Relaxed structures: YIn3

The outermost plane of In on both faces of a (111) film of YIn3 was replaced by Mg, Al or Tl. The film has 16 atoms in its cell. They relaxed, at the in-plane lattice that an earlier step gave it.

A (111) film of YIn3, about 10 Å thick, relaxed in PBEsol (GPAW):
16
Lattice="6.4394 0 0 -3.2197 5.5767 0 0 0 20.9109" pbc="T T F"
In 0 1.837 6.342
In -1.628 4.658 6.342
In 1.628 4.658 6.342
Y 3.22 1.859 6.582
In 1.589 0.917 9.094
In 4.851 0.917 9.094
In 3.22 3.742 9.094
Y 0 3.718 9.2
Y 0 0 11.711
In -1.589 2.801 11.817
In 1.589 2.801 11.817
In 0 5.552 11.817
Y 3.22 1.859 14.329
In 0 1.88 14.569
In -1.591 4.637 14.569
In 1.591 4.637 14.569

A (111) film of YIn3, about 10 Å thick, with Mg for the outermost In, relaxed in PBEsol (GPAW):
16
Lattice="6.4394 0 0 -3.2197 5.5767 0 0 0 21.2265" pbc="T T F"
Mg 0 1.829 6.688
Y 3.22 1.859 6.687
Mg -1.635 4.662 6.688
Mg 1.635 4.662 6.688
In 1.624 0.937 9.228
In 4.816 0.937 9.228
In 3.22 3.702 9.228
Y 0 3.718 9.431
Y 0 0 11.795
In 3.22 0.016 11.999
In 1.624 2.78 11.999
In 4.816 2.78 11.999
Mg 0 1.888 14.539
Y 3.22 1.859 14.539
Mg -1.584 4.633 14.539
Mg 1.584 4.633 14.539

A (111) film of YIn3, about 10 Å thick, with Al for the outermost In, relaxed in PBEsol (GPAW):
16
Lattice="6.4394 0 0 -3.2197 5.5767 0 0 0 21.2265" pbc="T T F"
Al 0 1.643 6.749
Al -1.797 4.755 6.749
Al 1.797 4.755 6.749
Y 3.22 1.859 6.846
Y 0 3.718 9.13
In 1.56 0.901 9.327
In 4.879 0.901 9.327
In 3.22 3.775 9.327
In -1.56 2.817 11.899
In 1.56 2.817 11.899
In 0 5.519 11.899
Y 0 0 12.096
Y 3.22 1.859 14.381
Al 0 2.074 14.477
Al -1.423 4.539 14.477
Al 1.423 4.539 14.477

A (111) film of YIn3, about 10 Å thick, with Tl for the outermost In, relaxed in PBEsol (GPAW):
16
Lattice="6.4394 0 0 -3.2197 5.5767 0 0 0 21.2265" pbc="T T F"
Tl 0 1.849 6.409
Tl -1.618 4.652 6.409
Tl 1.618 4.652 6.409
Y 3.22 1.859 6.713
In 1.597 0.922 9.242
In 4.842 0.922 9.242
In 3.22 3.732 9.242
Y 0 3.718 9.382
Y 0 0 11.844
In -1.597 2.796 11.985
In 1.597 2.796 11.985
In 0 5.562 11.985
Y 3.22 1.859 14.513
Tl 0 1.869 14.818
Tl -1.601 4.642 14.818
Tl 1.601 4.642 14.818
